Relaxed structures: Sc3Mn2PdGe3

Films of Sc3Mn2PdGe3 with (010) faces were cut to different thicknesses. Each has the bulk's composition, and bare surfaces. Indices refer to the conventional cell of the ordered crystal (Amm2). On the hexagonal axes of the simpler crystal in which Mn and Pd aren't told apart, (010) is of the type {10-10}. The in-plane lattice was held at the bulk's, and all atoms relaxed.

The (010) surface of Sc3Mn2PdGe3 (Amm2), 5.6 Å film, spin-polarized, not the ground state, relaxed in PBEsol:
9
Lattice="6.6516 0 0 0 3.8505 0 0 0 17.6956" pbc="T T F"
Sc 0.966 0 6.58
Ge 2.838 1.925 6.842
Mn 5.253 1.925 7.525
Sc 3.306 0 8.848
Ge 6.069 0 8.848
Pd 1.095 1.925 8.848
Mn 5.253 1.925 10.171
Ge 2.838 1.925 10.853
Sc 0.966 0 11.116

The (010) surface of Sc3Mn2PdGe3 (Amm2), 5.6 Å film, spin-polarized, not the ground state, relaxed in r2SCAN (doubtful):
9
Lattice="6.699 0 0 0 3.9612 0 0 0 17.6956" pbc="T T F"
Sc 1.048 0 6.565
Ge 2.804 1.981 6.84
Mn 5.291 1.981 7.404
Sc 3.313 0 8.848
Ge 6.122 0 8.848
Pd 1.066 1.981 8.848
Mn 5.291 1.981 10.291
Ge 2.804 1.981 10.856
Sc 1.048 0 11.131

The (010) surface of Sc3Mn2PdGe3 (Amm2), 11.3 Å film, spin-polarized, not the ground state, relaxed in PBEsol:
18
Lattice="6.6516 0 0 0 3.8505 0 0 0 23.3214" pbc="T T F"
Sc 0.943 0 6.576
Ge 2.858 1.925 6.763
Mn 5.267 1.925 7.544
Sc 3.327 0 8.773
Pd 1.099 1.925 8.764
Ge 6.053 0 8.876
Mn 5.297 1.925 10.196
Ge 2.841 1.925 10.727
Sc 0.897 0 11.214
Sc 4.223 0 12.107
Ge 6.166 1.925 12.595
Mn 1.972 1.925 13.125
Ge 2.727 0 14.445
Sc 0.001 0 14.549
Pd 4.425 1.925 14.557
Mn 1.942 1.925 15.777
Ge 6.184 1.925 16.558
Sc 4.269 0 16.746

The (010) surface of Sc3Mn2PdGe3 (Amm2), 11.3 Å film, spin-polarized, not the ground state, relaxed in r2SCAN (doubtful):
18
Lattice="6.699 0 0 0 3.9612 0 0 0 23.3214" pbc="T T F"
Sc 1.086 0 6.425
Ge 2.82 1.981 6.727
Mn 5.32 1.981 7.276
Sc 3.329 0 8.72
Ge 6.129 0 8.668
Pd 1.096 1.981 8.755
Mn 5.339 1.981 10.146
Ge 2.823 1.981 10.711
Sc 0.843 0 11.132
Sc 4.192 0 12.189
Ge 6.173 1.981 12.61
Mn 1.99 1.981 13.176
Sc 6.679 0 14.602
Pd 4.446 1.981 14.566
Ge 2.78 0 14.653
Mn 1.97 1.981 16.045
Ge 6.17 1.981 16.595
Sc 4.436 0 16.896

The (010) surface of Sc3Mn2PdGe3 (Amm2), 16.9 Å film, spin-polarized, not the ground state, relaxed in PBEsol:
27
Lattice="6.6516 0 0 0 3.8505 0 0 0 28.9471" pbc="T T F"
Sc 0.94 0 6.575
Ge 2.852 1.925 6.765
Mn 5.257 1.925 7.544
Sc 3.322 0 8.78
Pd 1.093 1.925 8.769
Ge 6.046 0 8.869
Mn 5.286 1.925 10.182
Ge 2.837 1.925 10.743
Sc 0.905 0 11.195
Sc 4.226 0 12.108
Ge 6.182 1.925 12.551
Mn 1.983 1.925 13.168
Sc 0.034 0 14.474
Ge 2.741 0 14.474
Pd 4.439 1.925 14.474
Mn 1.983 1.925 15.779
Ge 6.182 1.925 16.396
Sc 4.226 0 16.839
Sc 0.905 0 17.752
Ge 2.837 1.925 18.204
Mn 5.286 1.925 18.765
Ge 6.046 0 20.078
Sc 3.322 0 20.167
Pd 1.093 1.925 20.178
Mn 5.257 1.925 21.403
Ge 2.852 1.925 22.182
Sc 0.94 0 22.372

The (010) surface of Sc3Mn2PdGe3 (Amm2), 16.9 Å film, spin-polarized, not the ground state, relaxed in r2SCAN (doubtful):
27
Lattice="6.699 0 0 0 3.9612 0 0 0 28.9471" pbc="T T F"
Sc 1.09 0 6.288
Ge 2.823 1.981 6.6
Mn 5.33 1.981 7.137
Ge 6.141 0 8.537
Sc 3.34 0 8.585
Pd 1.106 1.981 8.635
Mn 5.353 1.981 10.013
Ge 2.84 1.981 10.578
Sc 0.862 0 11.006
Sc 4.211 0 12.051
Ge 6.173 1.981 12.485
Mn 1.992 1.981 13.045
Ge 2.757 0 14.474
Sc 6.66 0 14.474
Pd 4.465 1.981 14.474
Mn 1.992 1.981 15.902
Ge 6.173 1.981 16.462
Sc 4.211 0 16.896
Sc 0.862 0 17.941
Ge 2.84 1.981 18.369
Mn 5.353 1.981 18.935
Pd 1.106 1.981 20.312
Sc 3.34 0 20.362
Ge 6.141 0 20.41
Mn 5.33 1.981 21.81
Ge 2.823 1.981 22.347
Sc 1.09 0 22.659

The (010) surface of Sc3Mn2PdGe3 (Amm2), 22.5 Å film, spin-polarized, not the ground state, relaxed in PBEsol:
36
Lattice="6.6516 0 0 0 3.8505 0 0 0 34.5729" pbc="T T F"
Sc 0.937 0 6.577
Ge 2.849 1.925 6.767
Mn 5.253 1.925 7.547
Sc 3.319 0 8.782
Pd 1.09 1.925 8.772
Ge 6.043 0 8.871
Mn 5.284 1.925 10.182
Ge 2.833 1.925 10.746
Sc 0.902 0 11.198
Sc 4.225 0 12.11
Ge 6.18 1.925 12.553
Mn 1.98 1.925 13.172
Sc 0.032 0 14.48
Ge 2.737 0 14.471
Pd 4.438 1.925 14.476
Mn 1.975 1.925 15.766
Ge 6.181 1.925 16.412
Sc 4.234 0 16.82
Sc 0.908 0 17.752
Ge 2.855 1.925 18.16
Mn 5.301 1.925 18.807
Sc 3.357 0 20.093
Ge 6.063 0 20.102
Pd 1.113 1.925 20.096
Mn 5.306 1.925 21.401
Ge 2.854 1.925 22.019
Sc 0.899 0 22.463
Sc 4.227 0 23.375
Ge 6.159 1.925 23.827
Mn 1.958 1.925 24.39
Ge 2.718 0 25.702
Sc 6.644 0 25.791
Pd 4.416 1.925 25.801
Mn 1.927 1.925 27.026
Ge 6.175 1.925 27.805
Sc 4.262 0 27.996

The (010) surface of Sc3Mn2PdGe3 (Amm2), 22.5 Å film, spin-polarized, not the ground state, relaxed in r2SCAN (doubtful):
36
Lattice="6.699 0 0 0 3.9612 0 0 0 34.5729" pbc="T T F"
Sc 1.094 0 6.154
Ge 2.827 1.981 6.466
Mn 5.334 1.981 7.002
Ge 6.146 0 8.401
Sc 3.345 0 8.452
Pd 1.111 1.981 8.501
Mn 5.358 1.981 9.878
Ge 2.845 1.981 10.444
Sc 0.865 0 10.872
Sc 4.213 0 11.918
Ge 6.175 1.981 12.353
Mn 1.997 1.981 12.912
Ge 2.766 0 14.345
Sc 6.666 0 14.338
Pd 4.472 1.981 14.347
Mn 1.999 1.981 15.769
Ge 6.182 1.981 16.328
Sc 4.225 0 16.771
Sc 0.876 0 17.802
Ge 2.833 1.981 18.245
Mn 5.348 1.981 18.804
Sc 3.316 0 20.235
Ge 6.115 0 20.228
Pd 1.123 1.981 20.226
Mn 5.347 1.981 21.661
Ge 2.826 1.981 22.22
Sc 0.863 0 22.654
Sc 4.215 0 23.7
Ge 6.194 1.981 24.129
Mn 2.008 1.981 24.695
Sc 6.694 0 26.121
Pd 4.461 1.981 26.072
Ge 2.797 0 26.171
Mn 1.985 1.981 27.571
Ge 6.176 1.981 28.107
Sc 4.444 0 28.419
